Relaxed structures: HfGeO4

In HfGeO4, a fraction x of the Ge atoms was replaced by Sn. Every composition used one cell of 12 atoms with 2 of these sites, and the atoms and the lattice relaxed.

Hf2SnGeO8 (I-4m2), relaxed in r2SCAN+D3(BJ)-ATM:
{"group": "I-4m2", "cell": {"a": 6.715, "c": 6.527}, "sites": [["Ge", "2d", 0, 0.5, 0.75], ["Hf", "2a", 0, 0, 0], ["Hf", "2c", 0, 0.5, 0.25], ["O", "8i", 0, 0.1934, 0.2841], ["O", "8i", 0, 0.3141, 0.9387], ["Sn", "2b", 0, 0, 0.5]]}

HfSnO4 (I41/amd), relaxed in r2SCAN+D3(BJ)-ATM:
{"group": "I4_1/amd", "origin": 2, "cell": {"a": 6.747, "c": 6.815}, "sites": [["Hf", "4b", 0, 0.25, 0.375], ["O", "16h", 0, 0.0583, 0.6646], ["Sn", "4a", 0, 0.25, 0.875]]}
